Relaxed structures: HfNbO4

A uniaxial stress strained HfNbO4 along [100]. Positive strain is tensile. The atoms and the rest of the lattice relaxed, so that the only stress is the imposed one.

HfNbO4 (P-4m2), -0.75% uniaxial strain along [100], relaxed in PBEsol (VASP):
{"group": "Pmm2", "cell": {"a": 3.516, "b": 3.557, "c": 5.042}, "sites": [["Hf", "1d", 0.5, 0.5, 0.4989], ["Nb", "1a", 0, 0, 0.0005], ["O", "1b", 0, 0.5, 0.1999], ["O", "1b", 0, 0.5, 0.7091], ["O", "1c", 0.5, 0, 0.2924], ["O", "1c", 0.5, 0, 0.7991]]}

HfNbO4 (P-4m2), +0.75% uniaxial strain along [100], relaxed in PBEsol (VASP):
{"group": "Pmm2", "cell": {"a": 3.529, "b": 3.569, "c": 5.033}, "sites": [["Hf", "1d", 0.5, 0.5, 0.4989], ["Nb", "1a", 0, 0, 0.0005], ["O", "1b", 0, 0.5, 0.1995], ["O", "1b", 0, 0.5, 0.7086], ["O", "1c", 0.5, 0, 0.2928], ["O", "1c", 0.5, 0, 0.7996]]}

HfNbO4 (P-4m2), +1.5% uniaxial strain along [100], relaxed in PBEsol (VASP):
{"group": "Pmm2", "cell": {"a": 3.515, "b": 3.596, "c": 5.03}, "sites": [["Hf", "1d", 0.5, 0.5, 0.4978], ["Nb", "1a", 0, 0, 0.0009], ["O", "1b", 0, 0.5, 0.1989], ["O", "1b", 0, 0.5, 0.7091], ["O", "1c", 0.5, 0, 0.2938], ["O", "1c", 0.5, 0, 0.7994]]}

HfNbO4 (P-4m2), +1.5% uniaxial strain along [100], other dimensions held, relaxed in PBEsol (VASP):
{"group": "Pmm2", "cell": {"a": 3.543, "b": 3.596, "c": 5.037}, "sites": [["Hf", "1d", 0.5, 0.5, 0.4985], ["Nb", "1a", 0, 0, 0.0006], ["O", "1b", 0, 0.5, 0.1975], ["O", "1b", 0, 0.5, 0.7067], ["O", "1c", 0.5, 0, 0.295], ["O", "1c", 0.5, 0, 0.8017]]}
